Relaxed structures: CoO2

Sheets with different numbers of (0001) layers were taken from layered CoO2, stacked as in the bulk. Each sheet stands free in vacuum, and its atoms and in-plane lattice relaxed.

CoO2 (P-3m1), spin-polarized, relaxed in vdW-DF-cx (SIESTA):
{"group": "P-3m1", "cell": {"a": 2.798, "c": 4.174}, "sites": [["Co", "1a", 0, 0, 0], ["O", "2d", "1/3", "2/3", 0.2238]]}

A sheet of CoO2 (P-3m1), 1 layer, spin-polarized, relaxed in r2SCAN+D3(BJ) (VASP):
3
Lattice="2.7775 0 0 -1.3887 2.4054 0 0 0 14.856" pbc="T T F"
O 1.389 0.802 6.492
Co 0 0 7.428
O 0 1.604 8.364

A sheet of CoO2 (P-3m1), 1 layer, spin-polarized, relaxed in rev-vdW-DF2 (VASP):
3
Lattice="2.7993 0 0 -1.3997 2.4243 0 0 0 14.856" pbc="T T F"
O 1.4 0.808 6.492
Co 0 0 7.428
O 0 1.616 8.364

A sheet of CoO2 (P-3m1), 1 layer, spin-polarized, relaxed in vdW-DF-cx (SIESTA):
3
Lattice="2.7917 0 0 -1.3959 2.4177 0 0 0 14.856" pbc="T T F"
O 1.396 0.806 6.487
Co 0 0 7.428
O 0 1.612 8.369

A sheet of CoO2 (P-3m1), 2 layers, spin-polarized, relaxed in r2SCAN+D3(BJ) (VASP):
6
Lattice="2.7789 0 0 -1.3894 2.4066 0 0 0 19.0415" pbc="T T F"
O 1.389 0.802 6.416
Co 0 0 7.351
O 0 1.604 8.285
O 1.389 0.802 10.756
Co 0 0 11.691
O 0 1.604 12.626

A sheet of CoO2 (P-3m1), 2 layers, spin-polarized, relaxed in rev-vdW-DF2 (VASP):
6
Lattice="2.8026 0 0 -1.4013 2.4271 0 0 0 19.0415" pbc="T T F"
O 1.401 0.809 6.471
Co 0 0 7.403
O 0 1.618 8.335
O 1.401 0.809 10.707
Co 0 0 11.638
O 0 1.618 12.57

A sheet of CoO2 (P-3m1), 2 layers, spin-polarized, relaxed in vdW-DF-cx (SIESTA):
6
Lattice="2.7957 0 0 -1.3978 2.4211 0 0 0 19.0415" pbc="T T F"
O 1.398 0.807 6.497
Co 0 0 7.436
O 0 1.614 8.371
O 1.398 0.807 10.671
Co 0 0 11.606
O 0 1.614 12.544

A sheet of CoO2 (P-3m1), 3 layers, spin-polarized, relaxed in r2SCAN+D3(BJ) (VASP):
9
Lattice="2.7797 0 0 -1.3899 2.4073 0 0 0 23.227" pbc="T T F"
O 1.39 0.802 6.369
Co 0 0 7.303
O 0 1.605 8.237
O 1.39 0.802 10.681
Co 0 0 11.613
O 0 1.605 12.546
O 1.39 0.802 14.99
Co 0 0 15.924
O 0 1.605 16.858

A sheet of CoO2 (P-3m1), 3 layers, spin-polarized, relaxed in rev-vdW-DF2 (VASP):
9
Lattice="2.8034 0 0 -1.4017 2.4278 0 0 0 23.227" pbc="T T F"
O 1.402 0.809 6.456
Co 0 0 7.387
O 0 1.619 8.319
O 1.402 0.809 10.684
Co 0 0 11.613
O 0 1.619 12.543
O 1.402 0.809 14.908
Co 0 0 15.84
O 0 1.619 16.771

A sheet of CoO2 (P-3m1), 3 layers, spin-polarized, relaxed in vdW-DF-cx (SIESTA) (doubtful):
9
Lattice="2.7965 0 0 -1.3982 2.4218 0 0 0 23.227" pbc="T T F"
O 1.398 0.807 6.493
Co 0 0 7.431
O 0 1.615 8.366
O 1.398 0.807 10.678
Co 0 0 11.613
O 0 1.615 12.549
O 1.398 0.807 14.861
Co 0 0 15.796
O 0 1.615 16.734
